Relaxed structures from a DFT study of Pt on W's site in WSe2 (P63/mmc)

They can include metastable forms and reference structures, such as a clean host or a free molecule. Learned potentials proposed many of the starting structures, and made any amorphous part.

A periodic cell (PtSe76W37, charge -2), relaxed in r2SCAN+rVV10:
114
Lattice="-11.5501 -8.5737 0 -13.2001 5.7158 0 -6.6001 0 -13.1509" pbc="T T T"
Se -16.281 -7.672 -11.631
Se -9.964 -1.956 -11.568
Se -26.323 -1.929 -11.576
Se -11.619 0.933 -11.577
Se -8.458 0.909 -11.625
Se -16.439 3.756 -11.571
Se -24.729 -4.771 -11.517
Se -21.436 -4.712 -11.499
Se -14.861 -4.72 -11.495
Se -23.077 -1.892 -11.511
Se -19.78 -1.937 -11.483
Se -16.521 -1.94 -11.491
Se -13.224 -1.906 -11.516
Se -24.759 0.943 -11.518
Se -18.152 0.932 -11.514
Se -14.863 0.934 -11.523
Se -21.449 0.95 -11.531
Se -19.802 3.807 -11.548
Se -18.148 -4.977 -11.241
Pt -18.144 -7.368 -10.095
W -14.668 -6.628 -9.883
W -26.391 -3.818 -9.873
W -24.743 -0.97 -9.855
W -11.562 -0.953 -9.871
W -8.361 -0.979 -9.924
W -23.106 1.902 -9.867
W -19.804 1.911 -9.878
W -16.496 1.904 -9.863
W -13.208 1.879 -9.861
W -10.076 1.956 -9.883
W -18.041 4.734 -9.923
W -23.094 -3.795 -9.847
W -19.85 -3.782 -9.76
W -16.454 -3.774 -9.762
W -13.196 -3.803 -9.848
W -18.147 -0.958 -9.824
W -21.429 -0.928 -9.847
W -14.876 -0.947 -9.846
Se -16.453 -7.556 -8.344
Se -8.286 1.029 -8.35
Se -19.804 3.861 -8.27
Se -21.494 -4.757 -8.162
Se -14.807 -4.765 -8.169
Se -11.538 -4.766 -8.194
Se -26.357 -1.936 -8.165
Se -23.086 -1.886 -8.188
Se -13.202 -1.895 -8.195
Se -9.918 -1.908 -8.2
Se -11.591 0.929 -8.167
Se -21.443 0.979 -8.198
Se -18.161 0.977 -8.198
Se -14.86 0.955 -8.19
Se -16.485 3.808 -8.197
Se -13.205 3.802 -8.205
Se -19.808 -1.864 -8.144
Se -16.493 -1.869 -8.137
Se -18.151 -4.636 -8.033
Se -18.149 -6.666 -4.957
Se -19.8 -3.809 -4.959
Se -16.497 -3.81 -4.957
Se -18.148 -0.951 -4.952
Se -8.251 -0.95 -4.953
Se -4.95 -0.948 -4.956
Se -19.801 1.908 -4.952
Se -16.498 1.906 -4.95
Se -9.897 1.905 -4.952
Se -14.849 -6.666 -4.949
Se -11.549 -6.667 -4.943
Se -23.1 -3.806 -4.947
Se -13.197 -3.808 -4.947
Se -9.902 -3.81 -4.946
Se -21.452 -0.951 -4.946
Se -14.845 -0.953 -4.946
Se -11.55 -0.954 -4.946
Se -13.199 1.907 -4.948
Se -14.848 4.766 -4.947
W -13.199 -7.619 -3.28
W -21.447 -4.761 -3.286
W -18.148 -4.758 -3.293
W -14.848 -4.758 -3.283
W -11.549 -4.762 -3.279
W -8.25 -4.759 -3.284
W -23.099 -1.903 -3.278
W -19.798 -1.905 -3.288
W -16.498 -1.907 -3.287
W -13.196 -1.907 -3.278
W -9.898 -1.905 -3.282
W -6.599 -1.902 -3.289
W -18.15 0.956 -3.287
W -14.847 0.954 -3.284
W -11.549 0.953 -3.285
W -8.246 0.953 -3.288
W -4.952 0.955 -3.288
W -16.501 3.813 -3.288
W -13.199 3.811 -3.283
Se -14.854 -6.664 -1.623
Se -11.549 -6.667 -1.61
Se -23.098 -3.812 -1.619
Se -19.796 -3.81 -1.625
Se -16.501 -3.808 -1.62
Se -13.196 -3.812 -1.611
Se -9.901 -3.811 -1.613
Se -6.599 -3.806 -1.621
Se -18.147 -0.951 -1.624
Se -14.849 -0.953 -1.618
Se -11.547 -0.951 -1.615
Se -8.247 -0.951 -1.621
Se -4.951 -0.951 -1.624
Se -21.444 -0.948 -1.621
Se -16.5 1.907 -1.623
Se -13.198 1.906 -1.618
Se -9.897 1.905 -1.624
Se -6.6 1.911 -1.625
Se -14.851 4.762 -1.62

A periodic cell (PtSe76W37, charge -1, atomic moments summing to 0.9 μB), relaxed in r2SCAN+rVV10:
114
Lattice="-11.5501 -8.5737 0 -13.2001 5.7158 0 -6.6001 0 -13.1509" pbc="T T T"
Se -16.276 -7.697 -11.648
Se -9.957 -1.953 -11.569
Se -26.319 -1.929 -11.569
Se -11.604 0.934 -11.571
Se -8.439 0.902 -11.628
Se -19.798 3.803 -11.555
Se -16.434 3.751 -11.572
Se -24.72 -4.769 -11.523
Se -21.428 -4.717 -11.498
Se -14.879 -4.732 -11.487
Se -23.076 -1.893 -11.514
Se -19.781 -1.927 -11.485
Se -16.516 -1.928 -11.492
Se -13.22 -1.912 -11.52
Se -24.763 0.947 -11.523
Se -18.15 0.936 -11.52
Se -14.852 0.936 -11.527
Se -21.45 0.952 -11.535
Se -18.151 -4.938 -11.252
Pt -18.125 -7.347 -10.095
W -14.692 -6.655 -9.886
W -26.383 -3.823 -9.876
W -24.737 -0.958 -9.857
W -11.559 -0.956 -9.873
W -8.347 -0.978 -9.925
W -23.108 1.903 -9.87
W -19.802 1.912 -9.881
W -16.491 1.9 -9.867
W -13.2 1.888 -9.864
W -10.044 1.951 -9.882
W -18.044 4.728 -9.927
W -23.089 -3.796 -9.847
W -19.835 -3.772 -9.755
W -16.487 -3.759 -9.754
W -13.197 -3.807 -9.849
W -21.435 -0.923 -9.849
W -18.145 -0.946 -9.827
W -14.859 -0.943 -9.847
Se -16.441 -7.591 -8.327
Se -8.272 1.016 -8.345
Se -19.799 3.855 -8.269
Se -21.486 -4.76 -8.161
Se -14.824 -4.775 -8.175
Se -11.541 -4.763 -8.194
Se -26.351 -1.936 -8.177
Se -23.086 -1.885 -8.188
Se -13.197 -1.9 -8.194
Se -9.912 -1.908 -8.204
Se -11.58 0.93 -8.177
Se -21.444 0.983 -8.199
Se -18.158 0.983 -8.198
Se -14.849 0.96 -8.192
Se -16.479 3.801 -8.204
Se -13.197 3.804 -8.203
Se -19.812 -1.845 -8.145
Se -16.485 -1.845 -8.139
Se -18.153 -4.597 -8.037
Se -18.149 -6.664 -4.958
Se -14.848 -6.665 -4.951
Se -19.801 -3.807 -4.957
Se -16.496 -3.807 -4.955
Se -18.148 -0.95 -4.952
Se -8.251 -0.949 -4.956
Se -4.95 -0.948 -4.957
Se -19.801 1.909 -4.954
Se -16.499 1.907 -4.952
Se -13.2 1.907 -4.95
Se -9.898 1.906 -4.954
Se -11.549 -6.666 -4.945
Se -23.1 -3.805 -4.95
Se -13.198 -3.808 -4.948
Se -9.902 -3.809 -4.949
Se -14.846 -0.951 -4.947
Se -11.55 -0.953 -4.948
Se -21.452 -0.95 -4.948
Se -14.849 4.767 -4.949
W -13.199 -7.619 -3.283
W -21.448 -4.761 -3.289
W -18.148 -4.757 -3.294
W -14.848 -4.758 -3.285
W -11.55 -4.761 -3.282
W -8.25 -4.758 -3.287
W -23.1 -1.902 -3.281
W -19.799 -1.903 -3.289
W -16.498 -1.904 -3.287
W -13.197 -1.905 -3.281
W -9.898 -1.903 -3.286
W -6.6 -1.901 -3.292
W -18.151 0.956 -3.289
W -14.848 0.955 -3.286
W -11.549 0.954 -3.287
W -8.247 0.954 -3.291
W -4.951 0.956 -3.29
W -16.501 3.813 -3.29
W -13.2 3.812 -3.287
Se -14.854 -6.664 -1.626
Se -11.549 -6.666 -1.614
Se -23.098 -3.812 -1.624
Se -19.798 -3.809 -1.627
Se -16.501 -3.808 -1.622
Se -13.196 -3.811 -1.615
Se -9.901 -3.809 -1.617
Se -6.6 -3.805 -1.624
Se -14.849 -0.951 -1.62
Se -11.547 -0.951 -1.619
Se -8.248 -0.95 -1.625
Se -21.445 -0.946 -1.624
Se -18.148 -0.949 -1.625
Se -4.952 -0.95 -1.627
Se -16.501 1.908 -1.626
Se -13.198 1.907 -1.622
Se -9.897 1.906 -1.627
Se -6.6 1.911 -1.628
Se -14.851 4.763 -1.624

A periodic cell (PtSe76W37, charge -2), relaxed in r2SCAN+rVV10:
114
Lattice="-11.5501 -8.5737 0 -13.2001 5.7158 0 -6.6001 0 -13.1509" pbc="T T T"
Se -26.341 -1.92 -11.566
Se -9.945 -1.924 -11.55
Se -11.609 0.942 -11.567
Se -16.364 -7.604 -11.518
Se -24.743 -4.762 -11.521
Se -18.153 -4.774 -11.5
Se -21.462 -4.722 -11.528
Se -14.837 -4.729 -11.525
Se -23.083 -1.883 -11.525
Se -19.796 -1.897 -11.527
Se -16.509 -1.903 -11.535
Se -13.215 -1.893 -11.524
Se -24.749 0.955 -11.524
Se -21.448 0.971 -11.53
Se -18.159 0.962 -11.523
Se -14.864 0.952 -11.53
Se -8.382 0.975 -11.516
Se -19.806 3.844 -11.502
Se -16.463 3.789 -11.549
Pt -18.151 -7.39 -9.874
W -14.679 -6.619 -9.864
W -26.39 -3.809 -9.864
W -23.097 -3.787 -9.862
W -19.847 -3.783 -9.857
W -16.457 -3.778 -9.859
W -13.197 -3.794 -9.862
W -24.742 -0.961 -9.862
W -8.373 -0.961 -9.866
W -21.434 -0.923 -9.862
W -18.149 -0.948 -9.861
W -14.875 -0.94 -9.863
W -11.565 -0.945 -9.863
W -23.106 1.913 -9.863
W -19.805 1.916 -9.864
W -16.499 1.91 -9.864
W -13.211 1.89 -9.863
W -10.069 1.961 -9.864
W -18.039 4.753 -9.866
Se -16.374 -7.599 -8.22
Se -18.15 -4.757 -8.203
Se -11.548 -4.761 -8.201
Se -21.465 -4.725 -8.194
Se -14.835 -4.731 -8.198
Se -26.343 -1.921 -8.16
Se -23.083 -1.883 -8.199
Se -19.796 -1.893 -8.194
Se -16.507 -1.9 -8.187
Se -13.214 -1.892 -8.202
Se -9.943 -1.921 -8.178
Se -11.607 0.942 -8.16
Se -21.447 0.973 -8.196
Se -18.158 0.965 -8.203
Se -14.864 0.953 -8.196
Se -8.374 0.981 -8.223
Se -19.806 3.846 -8.229
Se -16.465 3.792 -8.18
Se -13.194 3.812 -8.205
Se -18.15 -6.668 -4.962
Se -14.847 -6.666 -4.951
Se -23.101 -3.808 -4.95
Se -19.799 -3.812 -4.963
Se -16.5 -3.813 -4.963
Se -13.198 -3.81 -4.951
Se -21.452 -0.953 -4.951
Se -18.15 -0.953 -4.958
Se -14.847 -0.954 -4.951
Se -8.253 -0.954 -4.954
Se -4.949 -0.952 -4.956
Se -19.802 1.906 -4.954
Se -16.499 1.905 -4.951
Se -9.901 1.905 -4.954
Se -11.549 -6.665 -4.946
Se -9.903 -3.811 -4.947
Se -11.551 -0.955 -4.947
Se -13.2 1.907 -4.949
Se -14.848 4.765 -4.948
W -13.198 -7.62 -3.283
W -21.448 -4.761 -3.289
W -18.149 -4.761 -3.297
W -14.85 -4.759 -3.287
W -11.55 -4.761 -3.279
W -8.251 -4.762 -3.287
W -23.1 -1.904 -3.283
W -19.799 -1.907 -3.292
W -16.5 -1.909 -3.293
W -13.199 -1.909 -3.282
W -9.899 -1.907 -3.283
W -6.599 -1.904 -3.291
W -18.15 0.953 -3.29
W -14.849 0.953 -3.286
W -11.551 0.953 -3.287
W -8.248 0.952 -3.292
W -4.951 0.954 -3.291
W -16.499 3.812 -3.288
W -13.2 3.811 -3.283
Se -14.853 -6.666 -1.624
Se -11.549 -6.667 -1.614
Se -23.098 -3.81 -1.619
Se -19.797 -3.811 -1.629
Se -16.502 -3.81 -1.625
Se -13.199 -3.813 -1.612
Se -9.901 -3.812 -1.613
Se -6.599 -3.809 -1.624
Se -21.447 -0.953 -1.623
Se -18.149 -0.953 -1.628
Se -14.853 -0.955 -1.624
Se -11.549 -0.953 -1.618
Se -8.248 -0.952 -1.624
Se -4.951 -0.951 -1.625
Se -16.501 1.905 -1.625
Se -13.199 1.905 -1.619
Se -9.898 1.905 -1.627
Se -6.6 1.908 -1.629
Se -14.851 4.764 -1.619

A periodic cell (PtSe76W37, charge +1, atomic moments summing to 0.9 μB), relaxed in r2SCAN+rVV10:
114
Lattice="-11.5501 -8.5737 0 -13.2001 5.7158 0 -6.6001 0 -13.1509" pbc="T T T"
Se -29.447 -2.042 -11.686
Se -9.909 -1.946 -11.567
Se -11.556 0.924 -11.564
Se -8.347 0.904 -11.614
Se -16.401 3.728 -11.575
Se -19.767 3.783 -11.563
Se -24.688 -4.778 -11.532
Se -14.893 -4.765 -11.471
Se -21.397 -4.728 -11.491
Se -26.304 -1.937 -11.547
Se -23.06 -1.899 -11.52
Se -19.763 -1.901 -11.494
Se -16.488 -1.918 -11.489
Se -13.189 -1.931 -11.521
Se -24.747 0.947 -11.527
Se -18.121 0.932 -11.528
Se -14.811 0.928 -11.529
Se -21.432 0.951 -11.536
Se -18.146 -4.868 -11.288
Pt -18.016 -7.224 -10.108
W -14.756 -6.726 -9.887
W -26.35 -3.848 -9.877
W -24.713 -0.952 -9.86
W -14.815 -0.953 -9.85
W -11.521 -0.968 -9.874
W -8.277 -0.978 -9.92
W -21.427 -0.927 -9.851
W -23.085 1.902 -9.871
W -19.774 1.902 -9.882
W -16.459 1.883 -9.868
W -13.16 1.891 -9.866
W -9.97 1.924 -9.883
W -18.028 4.705 -9.928
W -23.068 -3.802 -9.848
W -13.189 -3.829 -9.848
W -19.804 -3.728 -9.753
W -18.124 -0.937 -9.827
W -16.51 -3.74 -9.741
Se -16.409 -7.663 -8.276
Se -8.191 1.021 -8.339
Se -19.766 3.833 -8.261
Se -21.446 -4.767 -8.167
Se -14.842 -4.806 -8.183
Se -11.526 -4.766 -8.192
Se -26.337 -1.945 -8.202
Se -23.071 -1.891 -8.185
Se -13.166 -1.919 -8.195
Se -9.866 -1.904 -8.206
Se -11.532 0.923 -8.187
Se -21.427 0.981 -8.199
Se -18.13 0.983 -8.192
Se -14.806 0.954 -8.194
Se -16.445 3.778 -8.204
Se -13.164 3.795 -8.196
Se -19.799 -1.815 -8.137
Se -16.453 -1.823 -8.139
Se -18.143 -4.535 -8.017
Se -18.147 -6.664 -4.954
Se -14.847 -6.668 -4.951
Se -23.098 -3.808 -4.951
Se -19.8 -3.807 -4.952
Se -16.494 -3.806 -4.951
Se -9.9 -3.808 -4.952
Se -11.548 -0.952 -4.951
Se -4.949 -0.95 -4.955
Se -8.249 -0.949 -4.956
Se -19.8 1.909 -4.954
Se -16.499 1.906 -4.952
Se -13.198 1.905 -4.952
Se -9.896 1.904 -4.953
Se -14.849 4.765 -4.952
Se -11.548 -6.668 -4.949
Se -13.198 -3.809 -4.95
Se -18.146 -0.95 -4.95
Se -14.846 -0.952 -4.948
Se -21.45 -0.95 -4.949
W -13.197 -7.62 -3.287
W -21.447 -4.763 -3.29
W -18.146 -4.759 -3.292
W -14.846 -4.76 -3.287
W -11.547 -4.762 -3.287
W -8.25 -4.758 -3.29
W -23.098 -1.903 -3.286
W -19.797 -1.902 -3.29
W -16.496 -1.903 -3.286
W -13.196 -1.905 -3.286
W -9.897 -1.904 -3.289
W -6.599 -1.903 -3.292
W -18.15 0.956 -3.289
W -14.847 0.954 -3.288
W -11.548 0.953 -3.289
W -8.246 0.954 -3.29
W -4.949 0.954 -3.29
W -16.499 3.812 -3.291
W -13.198 3.81 -3.291
Se -14.85 -6.666 -1.628
Se -11.547 -6.667 -1.621
Se -23.098 -3.815 -1.63
Se -19.797 -3.809 -1.628
Se -16.497 -3.808 -1.624
Se -13.195 -3.81 -1.622
Se -9.9 -3.808 -1.623
Se -6.601 -3.807 -1.626
Se -14.846 -0.951 -1.623
Se -11.546 -0.951 -1.625
Se -8.247 -0.952 -1.627
Se -4.95 -0.952 -1.629
Se -21.444 -0.946 -1.628
Se -18.148 -0.949 -1.626
Se -16.499 1.907 -1.627
Se -13.197 1.906 -1.626
Se -9.896 1.904 -1.628
Se -6.598 1.909 -1.628
Se -14.849 4.761 -1.628

A periodic cell (PtSe76W37, charge +1, atomic moments summing to 0.9 μB), relaxed in r2SCAN+rVV10:
114
Lattice="-11.5501 -8.5737 0 -13.2001 5.7158 0 -6.6001 0 -13.1509" pbc="T T T"
Se -16.368 -7.724 -11.618
Se -18.159 -4.544 -11.64
Se -26.334 -1.925 -11.555
Se -16.476 -1.822 -11.562
Se -16.464 3.786 -11.552
Se -24.727 -4.774 -11.514
Se -21.427 -4.82 -11.464
Se -14.836 -4.751 -11.544
Se -23.082 -1.925 -11.513
Se -13.193 -1.901 -11.516
Se -9.915 -1.908 -11.49
Se -19.806 -1.843 -11.541
Se -24.746 0.946 -11.524
Se -11.546 0.939 -11.484
Se -21.464 0.956 -11.51
Se -18.165 0.981 -11.518
Se -14.845 0.961 -11.521
Se -19.846 3.822 -11.484
Se -8.168 0.986 -11.291
Pt -17.659 -6.339 -10.076
W -14.789 -6.719 -9.907
W -26.387 -3.812 -9.863
W -13.199 -3.816 -9.867
W -19.822 -3.724 -9.869
W -16.507 -3.707 -9.907
W -24.738 -0.961 -9.858
W -18.137 -0.931 -9.863
W -14.849 -0.943 -9.856
W -16.499 1.914 -9.857
W -18.118 4.672 -9.872
W -23.087 -3.824 -9.836
W -21.451 -0.951 -9.847
W -11.57 -0.966 -9.82
W -8.315 -1.009 -9.755
W -23.121 1.887 -9.84
W -19.819 1.907 -9.838
W -13.215 1.903 -9.843
W -9.956 1.843 -9.734
Se -16.521 -7.653 -8.298
Se -18.167 -4.716 -8.272
Se -21.425 -4.758 -8.166
Se -14.877 -4.776 -8.246
Se -11.573 -4.782 -8.185
Se -26.39 -1.911 -8.193
Se -23.096 -1.912 -8.18
Se -19.786 -1.862 -8.18
Se -16.494 -1.878 -8.186
Se -13.227 -1.931 -8.18
Se -21.463 0.946 -8.173
Se -18.15 0.965 -8.189
Se -14.866 0.955 -8.183
Se -19.791 3.804 -8.164
Se -16.473 3.806 -8.18
Se -13.2 3.811 -8.182
Se -9.963 -1.966 -8.132
Se -11.642 0.923 -8.132
Se -8.441 0.839 -8.022
Se -18.148 -6.67 -4.945
Se -14.848 -6.671 -4.944
Se -11.547 -6.667 -4.939
Se -23.1 -3.81 -4.94
Se -19.795 -3.811 -4.944
Se -16.498 -3.812 -4.946
Se -13.198 -3.812 -4.942
Se -9.898 -3.811 -4.94
Se -21.449 -0.952 -4.942
Se -18.147 -0.951 -4.943
Se -14.848 -0.951 -4.943
Se -11.548 -0.951 -4.942
Se -8.247 -0.954 -4.942
Se -4.947 -0.951 -4.941
Se -19.798 1.908 -4.941
Se -16.498 1.909 -4.941
Se -13.201 1.909 -4.94
Se -9.902 1.907 -4.944
Se -14.849 4.766 -4.939
W -13.198 -7.619 -3.277
W -21.448 -4.763 -3.28
W -18.146 -4.765 -3.281
W -14.849 -4.766 -3.282
W -11.548 -4.762 -3.277
W -8.246 -4.762 -3.279
W -23.097 -1.904 -3.276
W -19.796 -1.905 -3.282
W -16.497 -1.906 -3.281
W -13.2 -1.904 -3.281
W -9.896 -1.903 -3.28
W -6.597 -1.904 -3.277
W -18.147 0.955 -3.279
W -14.85 0.954 -3.278
W -11.55 0.956 -3.279
W -8.25 0.953 -3.283
W -4.947 0.954 -3.278
W -16.497 3.813 -3.276
W -13.201 3.812 -3.277
Se -14.847 -6.669 -1.613
Se -11.548 -6.667 -1.611
Se -23.098 -3.813 -1.617
Se -19.796 -3.811 -1.62
Se -16.497 -3.813 -1.617
Se -13.202 -3.808 -1.619
Se -9.895 -3.807 -1.618
Se -6.596 -3.81 -1.615
Se -21.443 -0.951 -1.617
Se -18.145 -0.953 -1.619
Se -14.849 -0.953 -1.617
Se -11.549 -0.951 -1.618
Se -4.948 -0.95 -1.613
Se -8.247 -0.95 -1.617
Se -16.498 1.907 -1.614
Se -13.2 1.907 -1.614
Se -9.898 1.906 -1.617
Se -6.6 1.905 -1.617
Se -14.849 4.768 -1.61

A periodic cell (PtSe36W17, charge +1, atomic moments summing to 0.7 μB), relaxed in r2SCAN+rVV10:
54
Lattice="9.9001 0 0 4.95 8.5737 0 0 0 13.1509" pbc="T T T"
Se 4.928 0.95 1.626
Se 9.88 4.026 1.552
Se 4.945 6.573 1.627
Se 8.227 6.731 1.597
Se 11.513 6.711 1.589
Se 8.266 0.867 1.67
Se 3.243 3.751 1.673
Se 6.606 3.78 1.657
Se 1.548 0.926 1.795
Pt 9.631 2.237 3.218
W 3.314 1.829 3.336
W 6.577 1.845 3.3
W 4.923 4.714 3.31
W 11.509 4.848 3.295
W 8.252 4.871 3.286
W 6.562 7.46 3.34
W 13.196 7.455 3.303
W 9.879 7.644 3.311
Se 8.339 0.884 4.881
Se 6.627 3.775 4.941
Se 1.67 0.846 4.994
Se 4.969 0.944 5.005
Se 3.237 3.766 4.952
Se 9.89 3.95 4.977
Se 4.929 6.562 5.007
Se 8.258 6.684 5.028
Se 11.516 6.7 5.015
Se 3.304 1.903 8.22
Se 6.609 1.902 8.22
Se 9.906 1.908 8.222
Se 4.956 4.757 8.223
Se 8.254 4.763 8.225
Se 11.557 4.763 8.223
Se 6.603 7.622 8.223
Se 9.906 7.624 8.225
Se 13.208 7.622 8.223
W 1.659 0.958 9.883
W 4.96 0.96 9.883
W 8.263 0.959 9.885
W 3.311 3.811 9.883
W 6.61 3.81 9.883
W 9.91 3.816 9.885
W 4.962 6.669 9.883
W 8.258 6.676 9.883
W 11.563 6.674 9.883
Se 3.304 1.903 11.547
Se 6.607 1.902 11.547
Se 9.907 1.907 11.547
Se 4.956 4.757 11.544
Se 8.252 4.765 11.541
Se 11.56 4.764 11.542
Se 6.603 7.623 11.545
Se 9.907 7.623 11.541
Se 13.209 7.62 11.543

A periodic cell (PtSe76W37, charge +1, atomic moments summing to 0.7 μB), relaxed in r2SCAN+rVV10:
114
Lattice="-11.5501 -8.5737 0 -13.2001 5.7158 0 -6.6001 0 -13.1509" pbc="T T T"
Se -18.168 -4.542 -11.636
Se -9.93 -1.938 -11.552
Se -24.764 -4.787 -11.518
Se -21.462 -4.782 -11.527
Se -14.898 -4.817 -11.5
Se -26.417 -1.947 -11.527
Se -23.132 -1.928 -11.53
Se -16.497 -1.86 -11.536
Se -13.21 -1.939 -11.521
Se -19.839 -1.843 -11.548
Se -24.782 0.924 -11.522
Se -21.488 0.936 -11.523
Se -18.151 0.948 -11.526
Se -14.849 0.944 -11.521
Se -11.57 0.921 -11.541
Se -8.257 0.881 -11.502
Se -19.801 3.729 -11.541
Se -16.507 3.787 -11.531
Se -16.615 -7.643 -11.35
Pt -18.442 -6.304 -9.955
W -23.111 -3.828 -9.864
W -13.23 -3.845 -9.857
W -19.812 -3.728 -9.886
W -16.53 -3.749 -9.87
W -8.243 -1.115 -9.861
W -24.776 -0.981 -9.856
W -21.491 -0.964 -9.863
W -14.846 -0.962 -9.858
W -11.557 -0.974 -9.861
W -18.165 -0.943 -9.864
W -23.139 1.893 -9.859
W -19.817 1.867 -9.856
W -16.495 1.894 -9.853
W -13.194 1.881 -9.857
W -9.934 1.852 -9.873
W -14.83 -6.747 -9.83
W -26.415 -3.837 -9.848
W -18.18 4.615 -9.827
Se -8.18 0.9 -8.291
Se -16.479 -7.718 -8.178
Se -21.441 -4.785 -8.222
Se -14.903 -4.799 -8.208
Se -11.578 -4.79 -8.192
Se -18.167 -4.62 -8.181
Se -26.39 -1.95 -8.164
Se -23.123 -1.932 -8.192
Se -19.833 -1.868 -8.192
Se -16.504 -1.871 -8.193
Se -13.207 -1.936 -8.196
Se -9.928 -1.935 -8.172
Se -21.489 0.929 -8.196
Se -18.155 0.937 -8.189
Se -14.843 0.937 -8.191
Se -11.547 0.924 -8.184
Se -19.82 3.719 -8.158
Se -16.49 3.766 -8.156
Se -13.198 3.785 -8.194
Se -14.85 -0.951 -4.95
Se -11.548 -0.951 -4.952
Se -8.247 -0.949 -4.951
Se -9.897 1.907 -4.952
Se -18.148 -6.666 -4.949
Se -14.849 -6.67 -4.949
Se -11.548 -6.667 -4.947
Se -23.099 -3.809 -4.947
Se -19.8 -3.808 -4.947
Se -16.5 -3.809 -4.948
Se -13.2 -3.811 -4.95
Se -9.898 -3.811 -4.948
Se -21.45 -0.952 -4.946
Se -18.15 -0.952 -4.946
Se -4.95 -0.952 -4.948
Se -19.8 1.903 -4.946
Se -16.5 1.906 -4.948
Se -13.198 1.908 -4.949
Se -14.848 4.764 -4.946
W -13.199 -7.619 -3.285
W -21.45 -4.762 -3.285
W -18.149 -4.763 -3.285
W -14.85 -4.764 -3.287
W -11.549 -4.761 -3.285
W -8.248 -4.765 -3.283
W -23.099 -1.904 -3.284
W -19.8 -1.904 -3.282
W -16.499 -1.904 -3.285
W -13.199 -1.903 -3.29
W -9.897 -1.903 -3.29
W -6.6 -1.905 -3.286
W -18.149 0.953 -3.284
W -14.849 0.954 -3.287
W -11.547 0.954 -3.288
W -8.248 0.956 -3.287
W -4.949 0.954 -3.286
W -16.499 3.811 -3.285
W -13.197 3.812 -3.284
Se -14.849 -6.668 -1.621
Se -11.549 -6.666 -1.62
Se -23.098 -3.808 -1.619
Se -19.8 -3.811 -1.621
Se -16.499 -3.81 -1.623
Se -13.202 -3.806 -1.627
Se -9.897 -3.806 -1.625
Se -6.599 -3.81 -1.621
Se -21.451 -0.954 -1.617
Se -18.148 -0.952 -1.621
Se -14.848 -0.951 -1.625
Se -11.548 -0.951 -1.627
Se -8.248 -0.95 -1.625
Se -4.95 -0.952 -1.623
Se -16.498 1.906 -1.623
Se -13.198 1.904 -1.624
Se -9.899 1.906 -1.624
Se -6.599 1.906 -1.622
Se -14.849 4.764 -1.623

A periodic cell (PtSe36W17), relaxed in r2SCAN+rVV10:
54
Lattice="9.9001 0 0 4.95 8.5737 0 0 0 13.1509" pbc="T T T"
Se 1.855 0.871 1.525
Se 4.956 0.874 1.498
Se 8.057 0.895 1.53
Se 8.31 6.59 1.617
Se 11.505 6.598 1.626
Se 4.955 6.653 1.626
Se 3.255 3.818 1.671
Se 6.646 3.834 1.667
Se 9.899 3.648 1.891
Pt 9.897 1.304 3.052
W 6.701 7.596 3.244
W 13.118 7.6 3.248
W 3.481 1.866 3.263
W 6.408 1.897 3.261
W 4.948 4.737 3.296
W 9.907 7.621 3.308
W 8.213 4.821 3.421
W 11.553 4.809 3.39
Se 1.696 1.004 4.827
Se 8.211 1.024 4.821
Se 4.957 6.71 4.897
Se 3.3 3.792 4.963
Se 6.582 3.805 4.989
Se 8.244 6.747 5.016
Se 11.567 6.722 4.999
Se 4.956 0.903 5.06
Se 9.879 4.02 5.139
Se 3.296 1.898 8.199
Se 6.601 1.899 8.198
Se 9.899 1.896 8.196
Se 4.947 4.761 8.195
Se 8.245 4.757 8.196
Se 11.55 4.757 8.195
Se 6.596 7.617 8.198
Se 9.9 7.612 8.199
Se 13.199 7.617 8.196
W 1.653 0.953 9.863
W 4.955 0.953 9.858
W 8.257 0.954 9.862
W 3.304 3.814 9.858
W 6.604 3.815 9.86
W 9.905 3.811 9.854
W 4.954 6.67 9.86
W 8.253 6.666 9.858
W 11.557 6.665 9.859
Se 3.301 1.901 11.517
Se 6.597 1.901 11.517
Se 9.899 1.9 11.526
Se 4.947 4.757 11.522
Se 8.252 4.753 11.522
Se 11.546 4.752 11.522
Se 6.599 7.61 11.522
Se 9.9 7.609 11.517
Se 13.197 7.611 11.522

A periodic cell (PtSe36W17, charge +1, net moment 1 μB), relaxed in HSE06:
54
Lattice="9.9001 0 0 4.95 8.5737 0 0 0 13.1509" pbc="T T T"
Se 1.868 0.802 1.491
Se 4.979 0.897 1.59
Se 8.13 0.926 1.554
Se 4.951 6.644 1.623
Se 8.319 6.587 1.615
Se 11.528 6.613 1.639
Se 3.224 3.804 1.691
Se 6.594 3.847 1.666
Se 9.866 3.7 1.856
Pt 9.998 1.366 3.041
W 6.694 7.57 3.239
W 13.159 7.624 3.249
W 3.349 1.837 3.262
W 6.511 1.931 3.267
W 4.919 4.757 3.299
W 9.919 7.597 3.303
W 8.194 4.819 3.395
W 11.491 4.815 3.399
Se 8.292 1.059 4.805
Se 1.709 0.922 4.868
Se 4.955 6.705 4.897
Se 4.967 0.921 4.961
Se 3.27 3.773 4.95
Se 6.548 3.813 4.978
Se 8.254 6.724 5.006
Se 11.591 6.745 4.983
Se 9.871 4.039 5.121
Se 3.314 1.907 8.215
Se 6.617 1.909 8.215
Se 9.917 1.908 8.216
Se 4.963 4.769 8.213
Se 8.262 4.767 8.214
Se 11.566 4.768 8.21
Se 6.614 7.626 8.217
Se 9.917 7.624 8.215
Se 13.217 7.628 8.214
W 1.671 0.961 9.867
W 4.972 0.961 9.862
W 8.273 0.962 9.866
W 3.32 3.821 9.862
W 6.618 3.821 9.863
W 9.921 3.82 9.86
W 4.97 6.677 9.864
W 8.271 6.675 9.862
W 11.573 6.676 9.862
Se 3.32 1.912 11.51
Se 6.614 1.911 11.51
Se 9.916 1.912 11.515
Se 4.962 4.766 11.513
Se 8.267 4.764 11.512
Se 11.563 4.765 11.512
Se 6.617 7.619 11.511
Se 9.917 7.622 11.51
Se 13.214 7.623 11.513
